Relaxed structures: HfTiS4

In HfTiS4, one S atom in 16 (site 4 of 4) was replaced by P or Cl. All runs used one cell of 24 atoms, in which the atoms and the lattice relaxed.

HfTiS4 (Pc), relaxed in r2SCAN (VASP):
{"group": "Pc", "cell": {"a": 6.002, "b": 6.188, "c": 6.241, "beta": 99.39}, "sites": [["Hf", "2a", 0.7107, 0.189, 0.2949], ["S", "2a", 0.0844, 0.4041, 0.3354], ["S", "2a", 0.4238, 0.0183, 0.9866], ["S", "2a", 0.5646, 0.485, 0.0065], ["S", "2a", 0.9307, 0.1087, 0.6728], ["Ti", "2a", 0.2858, 0.313, 0.7037]]}

P substituting for S (site 4 of 4) in HfTiS4 (Pc), 1 in 16, spin-polarized, relaxed in r2SCAN (VASP):
24
Lattice="4.9867 0.0266 6.1689 -6.0174 6.1297 0.0223 -6.0575 -6.1688 0.0018" pbc="T T T"
S -8.589 0.101 0.079
S -2.554 0.054 0.122
S -6.728 -2.519 1.036
P -6.627 3.561 0.996
Hf -4.538 -1.165 1.286
Hf -4.429 4.99 1.271
Ti -8.15 1.888 1.845
Ti -2.03 1.908 1.854
S -5.968 0.728 2.005
S 0.044 0.589 2.058
S -3.982 -2.988 3.065
S -3.9 3.152 3.052
S -9.115 -0.113 3.197
S -3.128 -0.107 3.184
S -1.216 -3.602 4.073
S -1.169 2.488 4.12
Hf 1.026 1.137 4.37
Hf -5.042 1.18 4.374
Ti -2.584 -1.926 4.925
Ti -2.545 4.216 4.895
S -6.492 -0.648 5.123
S -0.472 -0.639 5.138
S 1.564 -3.114 6.129
S 1.604 2.978 6.141

P substituting for S (site 4 of 4) in HfTiS4 (Pc), 1 in 16, spin-polarized, relaxed in PBE (Quantum ESPRESSO):
24
Lattice="4.9958 0.0278 6.1832 -6.0656 6.1313 0.0537 -6.0953 -6.16 0.0221" pbc="T T T"
S -8.653 0.1 0.136
S -2.573 0.047 0.155
S -6.753 -2.553 1.033
P -6.648 3.522 1.018
Hf -4.574 -1.156 1.323
Hf -4.477 4.995 1.315
Ti -8.213 1.908 1.874
Ti -2.06 1.905 1.859
S -0.001 0.554 2.098
S -6.048 0.707 2.068
S -4.008 -3 3.078
S -3.928 3.139 3.075
S -3.168 -0.091 3.237
S -9.194 -0.096 3.275
S -1.215 -3.547 4.057
S -1.168 2.53 4.114
Hf 1.015 1.134 4.402
Hf -5.099 1.187 4.435
Ti -2.581 4.208 4.937
Ti -2.629 -1.922 4.951
S -6.6 -0.602 5.211
S -0.534 -0.598 5.197
S 1.563 -3.086 6.134
S 1.593 2.996 6.156

Cl substituting for S (site 4 of 4) in HfTiS4 (Pc), 1 in 16, spin-polarized, relaxed in r2SCAN (VASP):
24
Lattice="4.9909 0.0036 6.1712 -5.9914 6.1742 -0.0252 -6.036 -6.2189 0.0036" pbc="T T T"
S -8.567 0.053 0.025
S -2.558 0.091 0.061
S -6.71 -2.52 1.032
Cl -6.65 3.726 1.044
Hf -4.402 5.042 1.199
Hf -4.485 -1.206 1.252
Ti -1.99 1.936 1.827
Ti -8.102 1.802 1.911
S -5.903 0.658 1.977
S 0.116 0.68 2.002
S -3.889 3.202 3.006
S -3.982 -3.005 3.091
S -9.091 -0.157 3.146
S -3.05 -0.139 3.128
S -1.204 -3.721 4.137
S -1.222 2.474 4.13
Hf -4.986 1.141 4.304
Hf 0.999 1.164 4.349
Ti -2.555 4.282 4.836
Ti -2.556 -1.96 4.903
S -6.441 -0.713 5.062
S -0.429 -0.704 5.088
S 1.648 -3.2 6.119
S 1.615 2.973 6.137
